Crystal record: Sc2MnCo3 (R-3m)

This crystal was modelled from Sc2FeCo3 (R-3m) by replacing Fe by Mn.

The geometry is from r2SCAN (500 eV cutoff) under symmetry constraints. Values from the hybrid HSE06 and PBEsol follow a separate relaxation.

Computing times, on virtual CPUs of a shared AMD EPYC server
Method | k-points | One run
r2SCAN | 9×9×9 | 89 s on 1 CPU
PBEsol | 9×9×9 | 50 s on 1 CPU
r2SCAN (second run) | 9×9×9 | 91 s on 2 CPUs
HSE06 | 7×7×7 | 47 s on 8 CPUs
HISS | 7×7×7 | 1.7 min on 8 CPUs
PBEsol+DMFT (w2dynamics) | 12×12×12 | not given
One run is the wall time to compute the 6-atom cell from scratch, at fixed geometry with those k-points, plus any analysis of its bands, orbitals and charges, which differs between methods. DMFT's k-points and times are for primitive cells, which can have fewer atoms, and one run covers its bands and all the iterations of its loop.

r2SCAN tends to overstate a metal's moments. The formation energy's elemental references include antiferromagnetic fcc Mn. HSE06 tends to make a metal's bands too wide and its moments too large, so a GGA is often nearer to measurement. Bulk Sc2MnCo3 was computed with parallel spins. At its relaxed geometry under PBEsol, the lower of two antiparallel starts ends about 25 meV per magnetic atom higher, and no other order was tried. That test may not hold for r2SCAN, which finds much larger moments.

Formation energy (eV/atom): r2SCAN gives −0.312, HSE06 gives −0.267, PBEsol gives −0.339
Spin moment per atom (μB): r2SCAN gives 1.08, HSE06 gives 1.16, PBEsol gives 0.39
Volume per atom (Å³): r2SCAN gives 14.43, HSE06 gives 15.28, PBEsol gives 13.11
Bulk modulus (GPa): PBEsol gives 161

It has no band gap in r2SCAN. It has none in HSE06 or HISS either. The hybrid HISS in a DFT program disagrees on the spin moment per atom, giving 1.53 μB. The machine-learned potential PET-OMat-S disagrees on the bulk modulus, giving 115 GPa. Dynamical mean-field theory (PBEsol+DMFT in w2dynamics; U = 7.3 eV and J = 0.88 eV on Co d; U = 6 eV and J = 0.76 eV on Mn d) describes the paramagnet at 600 K. Such results depend on U and J. The paramagnet is a bad metal, in which d electrons of Mn scatter too strongly to form quasiparticles, so it has no mass enhancement. It has unscreened d moments of up to 2.6 μB.

At 0 K, r2SCAN finds no imaginary vibration at the zone centre, though HSE06 finds it unstable against strain.

The crystal is trigonal (R-3m). Its primitive cell in POSCAR format:
Sc2MnCo3
1.0
2.4557 1.4178 4.1439
-2.4557 1.4178 4.1439
0 -2.8356 4.1439
Sc Mn Co
2 1 3
Direct
0.3782 0.3782 0.3782
0.6218 0.6218 0.6218
0 0 0
0 0 0.5
0.5 0 0
0 0.5 0